Relaxed structures: YScTa2O8

In YScTa2O8, every Y atom was replaced by Al, La or Lu. Each began in the structure of YScTa2O8, and the atoms and the lattice relaxed within its symmetry.

YScTa2O8 (P2), relaxed in rSCAN (VASP):
{"group": "P2", "cell": {"a": 4.967, "b": 5.676, "c": 5.194, "beta": 93.23}, "sites": [["O", "2e", 0.2392, 0.8843, 0.8398], ["O", "2e", 0.241, 0.1042, 0.3606], ["O", "2e", 0.2704, 0.5983, 0.2963], ["O", "2e", 0.2981, 0.406, 0.7983], ["Sc", "1b", 0, 0.8102, 0.5], ["Ta", "1c", 0.5, 0.6826, 0], ["Ta", "1d", 0.5, 0.3193, 0.5], ["Y", "1a", 0, 0.2023, 0]]}

ScAlTa2O8 (P2), relaxed in r2SCAN (VASP):
{"group": "P2", "cell": {"a": 4.657, "b": 5.599, "c": 5.01, "beta": 90.09}, "sites": [["Al", "1a", 0, 0.1625, 0], ["O", "2e", 0.225, 0.1248, 0.317], ["O", "2e", 0.2324, 0.8958, 0.8505], ["O", "2e", 0.2619, 0.3799, 0.8284], ["O", "2e", 0.2893, 0.6066, 0.3269], ["Sc", "1b", 0, 0.8338, 0.5], ["Ta", "1c", 0.5, 0.6744, 0], ["Ta", "1d", 0.5, 0.3152, 0.5]]}

ScAlTa2O8 (P2), relaxed in rSCAN (VASP):
{"group": "P2", "cell": {"a": 4.65, "b": 5.591, "c": 5.005, "beta": 90.07}, "sites": [["Al", "1a", 0, 0.1625, 0], ["O", "2e", 0.2249, 0.1246, 0.3168], ["O", "2e", 0.2322, 0.8959, 0.8502], ["O", "2e", 0.2618, 0.3798, 0.8286], ["O", "2e", 0.2892, 0.6067, 0.3271], ["Sc", "1b", 0, 0.834, 0.5], ["Ta", "1c", 0.5, 0.6745, 0], ["Ta", "1d", 0.5, 0.315, 0.5]]}

LaScTa2O8 (P2), relaxed in r2SCAN (VASP):
{"group": "P2", "cell": {"a": 5.109, "b": 5.722, "c": 5.29, "beta": 94.32}, "sites": [["La", "1a", 0, 0.221, 0], ["O", "2e", 0.2433, 0.878, 0.8359], ["O", "2e", 0.2448, 0.0997, 0.3776], ["O", "2e", 0.2622, 0.5947, 0.2855], ["O", "2e", 0.314, 0.4136, 0.7893], ["Sc", "1b", 0, 0.8051, 0.5], ["Ta", "1c", 0.5, 0.6832, 0], ["Ta", "1d", 0.5, 0.3187, 0.5]]}

LaScTa2O8 (P2), relaxed in rSCAN (VASP):
{"group": "P2", "cell": {"a": 5.103, "b": 5.711, "c": 5.284, "beta": 94.31}, "sites": [["La", "1a", 0, 0.221, 0], ["O", "2e", 0.243, 0.8781, 0.8357], ["O", "2e", 0.2446, 0.0994, 0.3776], ["O", "2e", 0.2621, 0.5946, 0.2857], ["O", "2e", 0.3142, 0.4136, 0.7895], ["Sc", "1b", 0, 0.8055, 0.5], ["Ta", "1c", 0.5, 0.6834, 0], ["Ta", "1d", 0.5, 0.3186, 0.5]]}

LuScTa2O8 (P2), relaxed in rSCAN (VASP):
{"group": "P2", "cell": {"a": 4.91, "b": 5.71, "c": 5.175, "beta": 92.43}, "sites": [["Lu", "1a", 0, 0.1891, 0], ["O", "2e", 0.2376, 0.8821, 0.8418], ["O", "2e", 0.2398, 0.1096, 0.3574], ["O", "2e", 0.2757, 0.6032, 0.3048], ["O", "2e", 0.2937, 0.4018, 0.8055], ["Sc", "1b", 0, 0.8154, 0.5], ["Ta", "1c", 0.5, 0.6796, 0], ["Ta", "1d", 0.5, 0.3225, 0.5]]}

LaScTa2O8 (P2), held on the lattice of YScTa2O8, relaxed in r2SCAN (VASP):
{"group": "P2", "cell": {"a": 4.973, "b": 5.686, "c": 5.201, "beta": 93.24}, "sites": [["La", "1a", 0, 0.2208, 0], ["O", "2e", 0.2455, 0.8853, 0.8317], ["O", "2e", 0.2475, 0.0918, 0.372], ["O", "2e", 0.254, 0.589, 0.2808], ["O", "2e", 0.3058, 0.4232, 0.7834], ["Sc", "1b", 0, 0.7988, 0.5], ["Ta", "1c", 0.5, 0.6886, 0], ["Ta", "1d", 0.5, 0.3132, 0.5]]}

LaScTa2O8 (P2), held on the lattice of YScTa2O8, relaxed in rSCAN (VASP):
{"group": "P2", "cell": {"a": 4.967, "b": 5.676, "c": 5.194, "beta": 93.23}, "sites": [["La", "1a", 0, 0.2209, 0], ["O", "2e", 0.2455, 0.8856, 0.8312], ["O", "2e", 0.2475, 0.0913, 0.3718], ["O", "2e", 0.2539, 0.5889, 0.2807], ["O", "2e", 0.3057, 0.4236, 0.7832], ["Sc", "1b", 0, 0.7984, 0.5], ["Ta", "1c", 0.5, 0.689, 0], ["Ta", "1d", 0.5, 0.3129, 0.5]]}
